Crystal record: AgCuAl3 (P3m1)

The starting structure is that of Cu2Al3 (P-3m1), with 1/2 of the Cu replaced by Ag in one ordered arrangement.

GPAW relaxed the cell in PBEsol, with GPAW's PBE PAW data sets, plane waves to 550 eV, Gaussian smearing of 0.1 eV. A copy was also relaxed with the machine-learned potential MACE-MPA-0.

Computing times, on virtual CPUs of a shared server
Method | k-points | One run
PBEsol (GPAW) | 11×11×8 | 3.8 min on 2 CPUs
MACE-MPA-0 | n/a | under 1 s on 1 CPU
One run is the wall time to compute the 5-atom cell from scratch, at fixed geometry with those k-points, plus any analysis of its bands, orbitals and charges, which differs between methods.

The density of states is a broadened average over interpolated bands, and can be 20% or more from the value at the Fermi level itself.

The crystal is trigonal (P3m1). Its primitive cell in POSCAR format:
AgCuAl3
1.0
4.2239 0 0
-2.112 3.658 0
0 0 5.1972
Al Cu Ag
3 1 1
Direct
0 0 0.0379
0.3333 0.6667 0.3409
0.6667 0.3333 0.6328
0.6667 0.3333 0.1585
0.3333 0.6667 0.8299

Formation energy (eV/atom): PBEsol gives −0.069, MACE-MPA-0 gives −0.054
Volume per atom (Å³): PBEsol gives 16.06, MACE-MPA-0 gives 16.57
Bulk modulus (GPa): PBEsol gives 101, MACE-MPA-0 gives 82
Density of states at E_F (states/eV per atom): PBEsol gives 0.29
Shear modulus (GPa): PBEsol gives 29, MACE-MPA-0 gives 23
Highest phonon at Γ (cm⁻¹): PBEsol gives 336, MACE-MPA-0 gives 310

It has no band gap in PBEsol.

At 0 K, PBEsol finds no imaginary vibration at the zone centre.